SrHgS2O8 (R-3)

This crystal was derived from SrMgS2O8 (R-3) by replacing Mg by Hg.

We optimised the atoms and lattice with plane-wave r2SCAN in VASP, keeping the symmetry. We then ran the hybrid HSE06 (VASP) on the result. For comparison we relaxed it with PBEsol (VASP) and the machine-learned potential SevenNet-l3i5.

Computing times, on virtual CPUs of a shared Intel Xeon server
Method | k-points | One run
r2SCAN (VASP) | 6×6×6 | not given
PBEsol (VASP) | 6×6×6 | not given
r2SCAN+rVV10 (VASP) | 6×6×6 | not given
TASK (GPAW) | 6×6×6 | 23 min on 4 CPUs
DD-r2SCANH (VASP) | 4×4×4 | not given
HSE06 (VASP) | 3×3×3 | not given
SevenNet-l3i5 | n/a | under 1 s on 1 CPU
One run is the wall time to compute the 12-atom cell from scratch, at fixed geometry with those k-points, plus any analysis of its bands, orbitals and charges, which differs between methods. One run of DD-r2SCANH (VASP) leaves out the run for its permittivity. Semilocal runs correct the energies, forces and stresses of HSE06 (VASP) for a coarse k-mesh, and a single run's time leaves them out.

Spin-orbit coupling is left out of the properties listed below, though the crystal holds Hg. The formation energy's elemental references include the S8 molecule. The HSE06 k-mesh is coarse, which can put its gap about 0.05 eV off.

data_SrHgS2O8
_symmetry_space_group_name_H-M 'R-3'
_symmetry_Int_Tables_number 148
_cell_length_a 4.958
_cell_length_b 4.958
_cell_length_c 21.664
_cell_angle_alpha 90
_cell_angle_beta 90
_cell_angle_gamma 120
loop_
_atom_site_label
_atom_site_fract_x
_atom_site_fract_y
_atom_site_fract_z
O1 0 0 0.3224
O2 0.2987 0.0335 0.2327
Hg1 0 0 0.5
S1 0 0 0.2542
Sr1 0 0 0

Hg has 6 O at 2.39 Å.

At 0 K, PBEsol finds no imaginary vibration at the zone centre.

Property | r2SCAN | HSE06 | PBEsol | SevenNet-l3i5
Band gap (eV) | 3.41 | 4.68 | 2.88 | n/a
Formation energy (eV/atom) | −1.787 | n/a | −1.710 | −1.583
Volume per atom (Å³) | 12.81 | n/a | 12.73 | 13.52
Bulk modulus (GPa) | 64 | n/a | 61 | 51
Harmonic-mean electron mass (m_e) | 0.899 | 0.863 | 0.804 | n/a
Shear modulus (GPa) | 21 | n/a | 19 | 11
Debye temperature from elasticity (K) | 289 | n/a | 275 | 216
Highest TO phonon at Γ (cm⁻¹) | n/a | n/a | 1113 | 1086

In r2SCAN the gap is indirect; the valence edge is mainly O p; the conduction edge is mainly Hg s and O p. The hybrid DD-r2SCANH in the program VASP disagrees on the band gap, giving 6.27 eV.